Relaxed structures: CaCu2In

One point defect at a time was put into CaCu2In: Ca vacancy; In vacancy; O interstitial. The perfect cell has 32 atoms. Its lattice was held, and the atoms relaxed.

CaCu2In (Pmma), relaxed in PBEsol:
{"group": "Pmma", "cell": {"a": 5.103, "b": 4.071, "c": 7.164}, "sites": [["Ca", "2e", 0.25, 0, 0.2976], ["Cu", "2b", 0, 0.5, 0], ["Cu", "2e", 0.25, 0, 0.9026], ["In", "2f", 0.25, 0.5, 0.652]]}

CaCu2In (Pmma), relaxed in r2SCAN+D4:
{"group": "Pmma", "cell": {"a": 5.123, "b": 4.089, "c": 7.191}, "sites": [["Ca", "2e", 0.25, 0, 0.2987], ["Cu", "2b", 0, 0.5, 0], ["Cu", "2e", 0.25, 0, 0.9026], ["In", "2f", 0.25, 0.5, 0.6534]]}

A neutral Ca vacancy in CaCu2In (Pmma), 32-atom cell, relaxed in r2SCAN:
{"group": "Fmm2", "cell": {"a": 10.302, "b": 16.404, "c": 14.452}, "sites": [["Ca", "4a", 0, 0, 0.7277], ["Ca", "8b", 0.25, 0.25, 0.0262], ["Ca", "8c", 0, 0.2435, 0.7256], ["Ca", "8d", 0.2464, 0, 0.5226], ["Cu", "4a", 0, 0, 0.4037], ["Cu", "4a", 0, 0, 0.928], ["Cu", "8b", 0.25, 0.25, 0.3247], ["Cu", "8c", 0, 0.2461, 0.9247], ["Cu", "8d", 0.2372, 0, 0.3255], ["Cu", "16e", 0.1249, 0.1285, 0.3765], ["Cu", "16e", 0.1265, 0.1228, 0.875], ["In", "8c", 0, 0.1203, 0.0556], ["In", "8c", 0, 0.1232, 0.5443], ["In", "16e", 0.2348, 0.1198, 0.2025]]}

A neutral Ca vacancy in CaCu2In (Pmma), 32-atom cell, relaxed in PBEsol:
{"group": "Fmm2", "cell": {"a": 10.207, "b": 16.286, "c": 14.328}, "sites": [["Ca", "4a", 0, 0, 0.7283], ["Ca", "8b", 0.25, 0.25, 0.0258], ["Ca", "8c", 0, 0.2438, 0.7263], ["Ca", "8d", 0.2462, 0, 0.5217], ["Cu", "4a", 0, 0, 0.403], ["Cu", "4a", 0, 0, 0.9277], ["Cu", "8b", 0.25, 0.25, 0.3247], ["Cu", "8c", 0, 0.2462, 0.9253], ["Cu", "8d", 0.2373, 0, 0.3251], ["Cu", "16e", 0.1247, 0.1285, 0.3766], ["Cu", "16e", 0.1266, 0.1229, 0.875], ["In", "8c", 0, 0.12, 0.0567], ["In", "8c", 0, 0.123, 0.546], ["In", "16e", 0.2354, 0.1198, 0.2012]]}

A neutral Ca vacancy in CaCu2In (Pmma), 32-atom cell, relaxed in r2SCAN+D4:
{"group": "Fmm2", "cell": {"a": 10.247, "b": 16.356, "c": 14.382}, "sites": [["Ca", "4a", 0, 0, 0.7277], ["Ca", "8b", 0.25, 0.25, 0.0263], ["Ca", "8c", 0, 0.2436, 0.7256], ["Ca", "8d", 0.2462, 0, 0.5225], ["Cu", "4a", 0, 0, 0.4039], ["Cu", "4a", 0, 0, 0.9282], ["Cu", "8b", 0.25, 0.25, 0.3243], ["Cu", "8c", 0, 0.246, 0.9252], ["Cu", "8d", 0.2368, 0, 0.3249], ["Cu", "16e", 0.1248, 0.1285, 0.3765], ["Cu", "16e", 0.1265, 0.1228, 0.8749], ["In", "8c", 0, 0.1199, 0.0565], ["In", "8c", 0, 0.1231, 0.5452], ["In", "16e", 0.2351, 0.1199, 0.2018]]}

A neutral In vacancy in CaCu2In (Pmma), 32-atom cell, relaxed in r2SCAN:
{"group": "Fmm2", "cell": {"a": 10.302, "b": 16.404, "c": 14.452}, "sites": [["Ca", "8c", 0, 0.1227, 0.1002], ["Ca", "8c", 0, 0.1255, 0.5987], ["Ca", "16e", 0.2427, 0.1202, 0.8997], ["Cu", "8c", 0, 0.1246, 0.7929], ["Cu", "8c", 0, 0.1246, 0.3004], ["Cu", "8d", 0.1202, 0, 0.7477], ["Cu", "8d", 0.1259, 0, 0.2515], ["Cu", "16e", 0.1254, 0.2489, 0.2504], ["Cu", "16e", 0.2485, 0.1253, 0.7027], ["In", "4a", 0, 0, 0.4234], ["In", "8b", 0.25, 0.25, 0.0768], ["In", "8c", 0, 0.2498, 0.9215], ["In", "8d", 0.249, 0, 0.0808]]}

A neutral In vacancy in CaCu2In (Pmma), 32-atom cell, relaxed in PBEsol:
{"group": "Fmm2", "cell": {"a": 10.207, "b": 16.286, "c": 14.328}, "sites": [["Ca", "8c", 0, 0.1223, 0.0999], ["Ca", "8c", 0, 0.1259, 0.5998], ["Ca", "16e", 0.2429, 0.1201, 0.8993], ["Cu", "8c", 0, 0.1244, 0.3], ["Cu", "8c", 0, 0.1245, 0.7939], ["Cu", "8d", 0.1208, 0, 0.7485], ["Cu", "8d", 0.1258, 0, 0.2512], ["Cu", "16e", 0.1253, 0.249, 0.2505], ["Cu", "16e", 0.249, 0.1254, 0.7024], ["In", "4a", 0, 0, 0.4251], ["In", "8b", 0.25, 0.25, 0.0753], ["In", "8c", 0, 0.2496, 0.4228], ["In", "8d", 0.2496, 0, 0.5796]]}

A neutral In vacancy in CaCu2In (Pmma), 32-atom cell, relaxed in r2SCAN+D4:
{"group": "Fmm2", "cell": {"a": 10.247, "b": 16.356, "c": 14.382}, "sites": [["Ca", "8c", 0, 0.1222, 0.0995], ["Ca", "8c", 0, 0.1257, 0.599], ["Ca", "16e", 0.2427, 0.1201, 0.8999], ["Cu", "8c", 0, 0.1244, 0.7937], ["Cu", "8c", 0, 0.1247, 0.3004], ["Cu", "8d", 0.1205, 0, 0.7481], ["Cu", "8d", 0.1259, 0, 0.2515], ["Cu", "16e", 0.1254, 0.249, 0.2504], ["Cu", "16e", 0.2489, 0.1254, 0.7024], ["In", "4a", 0, 0, 0.4242], ["In", "8b", 0.25, 0.25, 0.0759], ["In", "8c", 0, 0.2499, 0.9223], ["In", "8d", 0.2494, 0, 0.08]]}

A neutral O interstitial in CaCu2In (Pmma), 32-atom cell, relaxed in r2SCAN:
{"group": "Fmm2", "cell": {"a": 10.302, "b": 16.404, "c": 14.452}, "sites": [["Ca", "4a", 0, 0, 0.2245], ["Ca", "4a", 0, 0, 0.7211], ["Ca", "8b", 0.25, 0.25, 0.0265], ["Ca", "8c", 0, 0.2481, 0.7293], ["Ca", "8d", 0.2293, 0, 0.0304], ["Cu", "4a", 0, 0, 0.4277], ["Cu", "4a", 0, 0, 0.9079], ["Cu", "8b", 0.25, 0.25, 0.3301], ["Cu", "8c", 0, 0.248, 0.4228], ["Cu", "8d", 0.2467, 0, 0.8301], ["Cu", "16e", 0.1249, 0.1264, 0.8781], ["Cu", "16e", 0.1258, 0.1239, 0.3779], ["In", "8c", 0, 0.1233, 0.5485], ["In", "8c", 0, 0.1368, 0.0524], ["In", "16e", 0.2498, 0.1271, 0.2058], ["O", "4a", 0, 0, 0.0671]]}

A neutral O interstitial in CaCu2In (Pmma), 32-atom cell, relaxed in PBEsol:
{"group": "Fmm2", "cell": {"a": 10.207, "b": 16.286, "c": 14.328}, "sites": [["Ca", "4a", 0, 0, 0.2249], ["Ca", "4a", 0, 0, 0.7221], ["Ca", "8b", 0.25, 0.25, 0.0259], ["Ca", "8c", 0, 0.248, 0.73], ["Ca", "8d", 0.2298, 0, 0.0297], ["Cu", "4a", 0, 0, 0.4278], ["Cu", "4a", 0, 0, 0.9094], ["Cu", "8b", 0.25, 0.25, 0.3297], ["Cu", "8c", 0, 0.2478, 0.4231], ["Cu", "8d", 0.2468, 0, 0.8296], ["Cu", "16e", 0.1248, 0.1264, 0.878], ["Cu", "16e", 0.1259, 0.1239, 0.3778], ["In", "8c", 0, 0.1234, 0.55], ["In", "8c", 0, 0.1379, 0.0538], ["In", "16e", 0.2499, 0.127, 0.2042], ["O", "4a", 0, 0, 0.0672]]}

A neutral O interstitial in CaCu2In (Pmma), 32-atom cell, relaxed in r2SCAN+D4:
{"group": "Fmm2", "cell": {"a": 10.247, "b": 16.356, "c": 14.382}, "sites": [["Ca", "4a", 0, 0, 0.2248], ["Ca", "4a", 0, 0, 0.721], ["Ca", "8b", 0.25, 0.25, 0.0265], ["Ca", "8c", 0, 0.2481, 0.7294], ["Ca", "8d", 0.2299, 0, 0.0302], ["Cu", "4a", 0, 0, 0.4284], ["Cu", "4a", 0, 0, 0.9081], ["Cu", "8b", 0.25, 0.25, 0.3297], ["Cu", "8c", 0, 0.248, 0.4232], ["Cu", "8d", 0.2467, 0, 0.8296], ["Cu", "16e", 0.1249, 0.1264, 0.8781], ["Cu", "16e", 0.1258, 0.1239, 0.3779], ["In", "8c", 0, 0.1236, 0.5493], ["In", "8c", 0, 0.1369, 0.0532], ["In", "16e", 0.2498, 0.1271, 0.205], ["O", "4a", 0, 0, 0.067]]}
